Relaxed structures: U3O8

The crystal structure of U3O8 was changed from Cmmm to P-62m, P-31m, C222 or Cmcm. The composition was held, and the atoms and the lattice relaxed within each structure's symmetry.

U3O8 (Cmmm), started as Cmmm, spin-polarized, relaxed in rVV10+U:
{"group": "Cmmm", "cell": {"a": 7.1, "b": 11.878, "c": 4.22}, "sites": [["O", "2b", 0, 0.5, 0], ["O", "2d", 0, 0, 0.5], ["O", "4j", 0, 0.3128, 0.5], ["O", "8p", 0.186, 0.1485, 0], ["U", "2a", 0, 0, 0], ["U", "4i", 0, 0.3187, 0]]}

U3O8 (P-62m), spin-polarized, relaxed in rVV10+U (doubtful):
{"group": "P-62m", "cell": {"a": 6.955, "c": 4.219}, "sites": [["O", "2c", "1/3", "2/3", 0], ["O", "3f", 0, 0.7421, 0], ["O", "3g", 0, 0.3636, 0.5], ["U", "3f", 0, 0.3532, 0]]}

U3O8 (P-31m), spin-polarized, unstable to distortion according to a learned potential, relaxed in PBEsol:
{"group": "P-31m", "cell": {"a": 6.4, "c": 4.131}, "sites": [["O", "2d", "1/3", "2/3", 0.5], ["O", "6k", 0, 0.3195, 0.1591], ["U", "1a", 0, 0, 0], ["U", "2c", "1/3", "2/3", 0]]}

U3O8 (P-31m), spin-polarized, unstable to distortion according to a learned potential, relaxed in rVV10+U:
{"group": "P-31m", "cell": {"a": 6.556, "c": 4.195}, "sites": [["O", "2d", "1/3", "2/3", 0.5], ["O", "6k", 0, 0.3204, 0.1637], ["U", "1a", 0, 0, 0], ["U", "2c", "1/3", "2/3", 0]]}

U3O8 (P-31m), spin-polarized, unstable to distortion according to a learned potential, relaxed in r2SCAN:
{"group": "P-31m", "cell": {"a": 6.451, "c": 4.14}, "sites": [["O", "2d", "1/3", "2/3", 0.5], ["O", "6k", 0, 0.3218, 0.1581], ["U", "1a", 0, 0, 0], ["U", "2c", "1/3", "2/3", 0]]}

U3O8 (Cmmm), started as C222, spin-polarized, relaxed in rVV10+U:
{"group": "Cmmm", "cell": {"a": 7.045, "b": 11.821, "c": 4.199}, "sites": [["O", "2b", 0, 0.5, 0], ["O", "2d", 0, 0, 0.5], ["O", "4j", 0, 0.3125, 0.5], ["O", "8p", 0.1871, 0.1501, 0], ["U", "2a", 0, 0, 0], ["U", "4i", 0, 0.3182, 0]]}

U3O8 (Cmcm), spin-polarized, relaxed in rVV10+U:
{"group": "Cmcm", "cell": {"a": 7.189, "b": 11.656, "c": 8.434}, "sites": [["O", "4a", 0, 0, 0], ["O", "4c", 0, 0.1696, 0.25], ["O", "8f", 0, 0.3488, 0.0212], ["O", "8g", 0.1825, 0.1892, 0.75], ["O", "8g", 0.1833, 0.4775, 0.75], ["U", "4c", 0, 0.0113, 0.75], ["U", "4c", 0, 0.333, 0.75], ["U", "4c", 0, 0.3493, 0.25]]}
